Relaxed structures: Al2B3N5

In Al2B3N5, every Al atom was replaced by Sc, In or Sb. Each began in the structure of Al2B3N5, and the atoms and the lattice relaxed within its symmetry.

Sc2B3N5 (C2), held on the lattice of Al2B3N5, relaxed in PBEsol (VASP):
{"group": "C2", "cell": {"a": 8.591, "b": 3.959, "c": 6.077, "beta": 133.18}, "sites": [["B", "2b", 0, 0.6806, 0.5], ["B", "4c", 0.106, 0.2069, 0.3099], ["N", "2a", 0, 0.0864, 0], ["N", "4c", 0.0577, 0.4489, 0.7485], ["N", "4c", 0.1701, 0.8903, 0.5202], ["Sc", "4c", 0.2022, 0.6954, 0.1399]]}
